Relaxed structures: HfTa2TiO8

In HfTa2TiO8, one O atom in 24 (site 4 of 8) was replaced by N, F or P. All runs used one cell of 36 atoms, in which the atoms and the lattice relaxed.

HfTa2TiO8 (Cm), relaxed in r2SCAN:
{"group": "Cm", "cell": {"a": 10.685, "b": 3.873, "c": 8.044, "beta": 114.45}, "sites": [["Hf", "2a", 0.2568, 0, 0.3731], ["O", "2a", 0.0103, 0, 0.7633], ["O", "2a", 0.0418, 0, 0.2694], ["O", "2a", 0.1924, 0, 0.0956], ["O", "2a", 0.2328, 0, 0.6119], ["O", "2a", 0.2769, 0.5, 0.8946], ["O", "2a", 0.3114, 0.5, 0.3915], ["O", "2a", 0.452, 0, 0.9821], ["O", "2a", 0.4863, 0, 0.4941], ["Ta", "2a", 0.0287, 0, 0.522], ["Ta", "2a", 0.4881, 0.5, 0.9925], ["Ti", "2a", 0.2225, 0, 0.8598]]}

HfTa2TiO8 (Cm), relaxed in PBEsol:
{"group": "Cm", "cell": {"a": 10.573, "b": 3.87, "c": 8.04, "beta": 114.06}, "sites": [["Hf", "2a", 0.2548, 0, 0.3737], ["O", "2a", 0.0125, 0, 0.7621], ["O", "2a", 0.0395, 0, 0.2684], ["O", "2a", 0.1958, 0, 0.0971], ["O", "2a", 0.2329, 0, 0.6146], ["O", "2a", 0.2766, 0.5, 0.8942], ["O", "2a", 0.3098, 0.5, 0.3921], ["O", "2a", 0.4519, 0, 0.9805], ["O", "2a", 0.4848, 0, 0.4931], ["Ta", "2a", 0.0271, 0, 0.5197], ["Ta", "2a", 0.4899, 0.5, 0.9921], ["Ti", "2a", 0.2243, 0, 0.8622]]}

HfTa2TiO8 (Cm), relaxed in HSE06:
{"group": "Cm", "cell": {"a": 10.75, "b": 3.869, "c": 8.021, "beta": 114.58}, "sites": [["Hf", "2a", 0.2581, 0, 0.3718], ["O", "2a", 0.0105, 0, 0.7656], ["O", "2a", 0.0433, 0, 0.27], ["O", "2a", 0.1892, 0, 0.0942], ["O", "2a", 0.2315, 0, 0.6093], ["O", "2a", 0.2781, 0.5, 0.8943], ["O", "2a", 0.3136, 0.5, 0.3922], ["O", "2a", 0.4522, 0, 0.984], ["O", "2a", 0.4871, 0, 0.4943], ["Ta", "2a", 0.0298, 0, 0.5242], ["Ta", "2a", 0.4862, 0.5, 0.9936], ["Ti", "2a", 0.2205, 0, 0.8565]]}

N substituting for O (site 4 of 8) in HfTa2TiO8 (Cm), 1 in 24, relaxed in r2SCAN:
36
Lattice="-5.3373 -5.8278 0.1216 -5.3373 5.8278 0.1216 3.1086 0 -7.4167" pbc="T T T"
O -0.447 -1.934 -6.63
O -0.447 1.934 -6.63
N -5.764 0 -6.516
O -2.632 -1.97 -5.313
O -2.632 1.97 -5.313
O -8.014 0 -5.205
Hf -0.677 -1.983 -4.602
Hf -0.677 1.983 -4.602
Hf -5.997 0 -4.465
O -0.153 0 -4.463
O -5.502 -1.927 -4.291
O -5.502 1.927 -4.291
O -3.95 -3.877 -3.658
O -3.95 3.877 -3.658
O -3.937 0 -3.628
Ta -3.549 -1.938 -3.42
Ta -8.964 0 -3.442
Ta -3.549 1.938 -3.42
O -1.636 -1.942 -2.818
O -1.636 1.942 -2.818
O -7.206 0 -2.707
O -4.5 -1.934 -1.634
O -4.5 1.934 -1.634
O -9.596 0 -1.522
Ti -2.524 -1.919 -0.999
Ti -2.524 1.919 -0.999
O -2.034 0 -0.787
O -7.353 -1.943 -0.583
Ti -7.762 0 -0.586
O -7.353 1.943 -0.583
Ta -0.028 0 -0.072
O -5.762 -3.898 -0.029
O -5.828 0 0.016
O -5.762 3.898 -0.029
Ta -5.417 -1.986 0.071
Ta -5.417 1.986 0.071

N substituting for O (site 4 of 8) in HfTa2TiO8 (Cm), 1 in 24, relaxed in HSE06:
36
Lattice="-5.3577 -5.8251 0.1062 -5.3577 5.8251 0.1062 3.0998 0 -7.3913" pbc="T T T"
O -0.496 -1.929 -6.629
O -0.496 1.929 -6.629
N -5.808 0 -6.525
O -2.645 -1.974 -5.302
O -2.645 1.974 -5.302
O -8.043 0 -5.214
Hf -0.672 -1.982 -4.608
Hf -0.672 1.982 -4.608
Hf -6.026 0 -4.468
O -0.142 0 -4.459
O -5.518 -1.926 -4.297
O -5.518 1.926 -4.297
O -3.981 -3.874 -3.656
O -3.981 3.874 -3.656
O -3.965 0 -3.631
Ta -9.006 0 -3.455
Ta -3.575 -1.937 -3.414
Ta -3.575 1.937 -3.414
O -1.669 -1.94 -2.844
O -1.669 1.94 -2.844
O -7.251 0 -2.727
O -4.513 -1.918 -1.623
O -4.513 1.918 -1.623
O -9.621 0 -1.54
Ti -2.539 -1.913 -1.021
Ti -2.539 1.913 -1.021
O -2.014 0 -0.789
O -7.375 -1.935 -0.599
Ti -7.803 0 -0.593
O -7.375 1.935 -0.599
Ta -0.041 0 -0.071
O -5.781 -3.893 -0.045
O -5.885 0 0.018
O -5.781 3.893 -0.045
Ta -5.464 -1.986 0.067
Ta -5.464 1.986 0.067

F substituting for O (site 4 of 8) in HfTa2TiO8 (Cm), 1 in 24, relaxed in r2SCAN:
36
Lattice="-5.3445 -5.8348 0.1548 -5.3445 5.8348 0.1548 3.1597 0 -7.4011" pbc="T T T"
O -0.41 -1.913 -6.594
O -0.41 1.913 -6.594
F -5.666 0 -6.413
O -2.583 -1.934 -5.268
O -2.583 1.934 -5.268
O -7.873 0 -5.168
Hf -0.628 -1.941 -4.548
Hf -0.628 1.941 -4.548
O -0.11 0 -4.4
O -5.453 -1.942 -4.321
Hf -5.974 0 -4.313
O -5.453 1.942 -4.321
O -3.881 -3.898 -3.59
O -3.9 0 -3.56
O -3.881 3.898 -3.59
Ta -3.526 -1.955 -3.404
Ta -3.526 1.955 -3.404
Ta -8.873 0 -3.232
O -1.626 -1.928 -2.774
O -1.626 1.928 -2.774
O -6.93 0 -2.6
O -4.522 -1.96 -1.631
O -4.522 1.96 -1.631
O -9.775 0 -1.323
Ti -2.563 -2.05 -0.975
Ti -2.563 2.05 -0.975
Ti -7.813 0 -0.86
O -2.083 0 -0.742
O -7.411 -1.924 -0.56
O -7.411 1.924 -0.56
Ta -0.316 0 -0.098
O -5.802 -3.875 0.046
O -5.773 0 0.018
O -5.802 3.875 0.046
Ta -5.413 -1.939 0.097
Ta -5.413 1.939 0.097

F substituting for O (site 4 of 8) in HfTa2TiO8 (Cm), 1 in 24, relaxed in PBEsol:
36
Lattice="-5.2682 -5.8242 0.146 -5.2682 5.8242 0.146 3.1017 0 -7.4292" pbc="T T T"
O -0.359 -1.902 -6.604
O -0.359 1.902 -6.604
F -5.598 0 -6.456
O -2.582 -1.927 -5.306
O -2.582 1.927 -5.306
O -7.822 0 -5.223
Hf -0.654 -1.937 -4.562
Hf -0.654 1.937 -4.562
O -5.408 -1.937 -4.35
O -0.144 0 -4.396
O -5.408 1.937 -4.35
Hf -5.947 0 -4.345
O -3.831 -3.891 -3.623
O -3.854 0 -3.599
O -3.831 3.891 -3.623
Ta -3.496 -1.947 -3.439
Ta -3.496 1.947 -3.439
Ta -8.754 0 -3.27
O -1.61 -1.94 -2.761
O -1.61 1.94 -2.761
O -6.812 0 -2.582
O -4.452 -1.959 -1.673
O -4.452 1.959 -1.673
O -9.615 0 -1.36
Ti -2.531 -2.063 -0.972
Ti -2.531 2.063 -0.972
Ti -7.68 0 -0.873
O -2.068 0 -0.764
O -7.309 -1.919 -0.571
O -7.309 1.919 -0.571
Ta -0.31 0 -0.104
O -5.706 -3.866 0.027
O -5.664 0 0
O -5.706 3.866 0.027
Ta -5.29 -1.936 0.088
Ta -5.29 1.936 0.088

F substituting for O (site 4 of 8) in HfTa2TiO8 (Cm), 1 in 24, relaxed in HSE06:
36
Lattice="-5.3768 -5.8298 0.1429 -5.3768 5.8298 0.1429 3.1632 0 -7.3721" pbc="T T T"
O -0.463 -1.921 -6.587
O -0.463 1.921 -6.587
F -5.718 0 -6.405
O -2.598 -1.938 -5.251
O -2.598 1.938 -5.251
O -7.912 0 -5.163
Hf -0.625 -1.939 -4.55
Hf -0.625 1.939 -4.55
O -0.089 0 -4.403
O -5.476 -1.942 -4.31
Hf -5.998 0 -4.316
O -5.476 1.942 -4.31
O -3.918 -3.894 -3.578
O -3.94 0 -3.554
O -3.918 3.894 -3.578
Ta -3.553 -1.955 -3.39
Ta -3.553 1.955 -3.39
Ta -8.934 0 -3.233
O -1.659 -1.908 -2.794
O -1.659 1.908 -2.794
O -7.001 0 -2.63
O -4.538 -1.951 -1.611
O -4.538 1.951 -1.611
O -9.829 0 -1.332
Ti -2.582 -2.039 -0.992
Ti -2.582 2.039 -0.992
Ti -7.866 0 -0.882
O -2.084 0 -0.736
O -7.442 -1.922 -0.576
O -7.442 1.922 -0.576
Ta -0.32 0 -0.095
O -5.842 -3.874 0.031
O -5.827 0 0.012
O -5.842 3.874 0.031
Ta -5.477 -1.938 0.093
Ta -5.477 1.938 0.093

P substituting for O (site 4 of 8) in HfTa2TiO8 (Cm), 1 in 24, relaxed in r2SCAN:
36
Lattice="-5.4593 -5.8573 0.0553 -5.4311 5.8313 0.0397 3.0628 0.018 -7.4422" pbc="T T T"
Ta -7.63 -0.038 -7.31
O -2.172 3.902 -7.28
O -0.621 -1.918 -6.73
O -0.464 1.785 -6.681
P -5.528 0.805 -6.606
O -2.807 -1.988 -5.421
O -2.761 1.875 -5.41
O -8.259 -0.054 -5.309
Hf -0.836 -1.975 -4.678
Hf -0.796 1.938 -4.668
Hf -6.32 -0.015 -4.464
O -0.288 -0.027 -4.521
O -5.819 -1.96 -4.385
O -5.81 1.983 -3.959
O -4.141 3.845 -3.898
O -4.235 -3.927 -3.778
O -4.223 -0.037 -3.694
Ta -3.802 -1.97 -3.56
Ta -9.301 -0.07 -3.577
Ta -3.82 1.894 -3.649
O -1.92 -1.728 -2.997
O -2.017 1.861 -2.907
O -7.501 0.146 -2.797
O -4.695 -2.043 -1.752
O -4.602 5.726 -1.829
O -4.232 1.907 -1.652
Ti -2.723 -1.837 -1.152
Ti -8.136 -0.42 -1.037
O -7.113 2.403 -0.884
Ti -2.369 1.726 -0.799
O -1.983 -0.102 -0.744
O -7.52 -2.111 -0.635
O -5.867 -0.038 -0.232
O -5.999 -3.939 -0.121
Ta -5.483 1.978 -0.066
Ta -5.531 -1.937 -0.005

P substituting for O (site 4 of 8) in HfTa2TiO8 (Cm), 1 in 24, relaxed in PBEsol:
36
Lattice="-5.4152 -5.8482 0.0693 -5.3893 5.8241 0.0424 3.0501 0.0245 -7.4342" pbc="T T T"
Ta -7.559 -0.022 -7.277
O -2.122 3.908 -7.272
O -0.568 -1.904 -6.69
O -0.449 1.773 -6.679
P -5.446 0.832 -6.583
O -2.793 -1.98 -5.41
O -2.739 1.878 -5.408
O -8.211 -0.043 -5.306
Hf -0.783 1.926 -4.665
Hf -0.845 -1.971 -4.645
Hf -6.274 -0.014 -4.466
O -0.295 -0.03 -4.49
O -5.76 -1.96 -4.404
O -5.785 1.982 -3.932
O -4.101 3.842 -3.882
O -4.186 -3.922 -3.757
O -4.185 -0.038 -3.694
Ta -3.795 1.892 -3.654
Ta -3.777 -1.967 -3.567
Ta -9.211 -0.071 -3.548
O -1.913 -1.733 -2.947
O -1.993 1.858 -2.904
O -7.405 0.139 -2.767
O -4.658 -2.027 -1.776
O -4.547 5.717 -1.806
O -4.205 1.902 -1.652
Ti -2.726 -1.813 -1.112
Ti -8.046 -0.413 -1.019
Ti -2.35 1.735 -0.812
O -7.092 2.423 -0.846
O -1.956 -0.101 -0.73
O -7.47 -2.11 -0.622
O -5.831 -0.036 -0.234
O -5.93 -3.921 -0.126
Ta -5.44 1.979 -0.058
Ta -5.455 -1.934 -0.004
